Crystal record: Te4AsP3S2 (Cm)

Te4AsP3S2 was derived from Te2As2S (R-3m) by replacing 75% of the As by P in an ordered pattern.

Method
The geometry is from rVV10 (our DFT code, 420 eV cutoff) under symmetry constraints. Values from the machine-learned potential PET-OMAD-S+D3(BJ) and r2SCAN+D3(BJ) (our DFT code) follow a separate relaxation.

Computing times, on virtual CPUs of a shared AMD EPYC server
Method | k-points | One run
rVV10 (our DFT code) | 6×4×6 | 1.8 min on 1 CPU
r2SCAN+D3(BJ) (our DFT code) | 6×4×6 | 92 s on 1 CPU
HSE06+D3(BJ) (our DFT code) | 4×3×4 | 1.9 min on 2 CPUs
HSE06+D3(BJ) (VASP) | 4×3×4 | not given
PET-OMAD-S+D3(BJ) | n/a | under 1 s on 1 CPU
One run is the wall time to compute the 10-atom cell from scratch, at fixed geometry with those k-points, plus any analysis of its bands, orbitals and charges, which differs between methods. Semilocal runs correct the energies, forces and stresses of HSE06+D3(BJ) (our DFT code) and HSE06+D3(BJ) (VASP) for a coarse k-mesh, and a single run's time leaves them out.

Spin-orbit coupling is left out of the properties listed below, though the crystal holds Te. The formation energy's elemental references include orthorhombic P and the S8 molecule. The geometry comes from the rVV10 functional, which tends to make lattice constants too large, by up to about 3%.

Structure
data_Te4AsP3S2
_symmetry_space_group_name_H-M 'Cm'
_symmetry_Int_Tables_number 8
_cell_length_a 20.389
_cell_length_b 3.925
_cell_length_c 6.859
_cell_angle_alpha 90
_cell_angle_beta 100.33
_cell_angle_gamma 90
loop_
_atom_site_label
_atom_site_fract_x
_atom_site_fract_y
_atom_site_fract_z
S1 0.0128 0 0.9777
S2 0.4873 0 0.5178
P1 0.8936 0 0.2729
P2 0.4284 0 0.737
P3 0.0728 0 0.7582
As1 0.6019 0 0.2306
Te1 0.6623 0 0.9068
Te2 0.1797 0 0.4304
Te3 0.3228 0 0.0812
Te4 0.8385 0 0.5875

Properties
Property | rVV10 | PET-OMAD-S+D3(BJ) | r2SCAN+D3(BJ)
Band gap (eV) | n/a | n/a | 0.47
Formation energy (eV/atom) | 0.030 | −0.009 | 0.051
Volume per atom (Å³) | 27.00 | 21.58 | 26.06
Bulk modulus (GPa) | 22 | 47 | n/a

Stability
At 0 K, rVV10 finds no imaginary vibration at the zone centre, though r2SCAN+D3(BJ) finds almost no stiffness against one strain. In rVV10 it is unstable against its elements.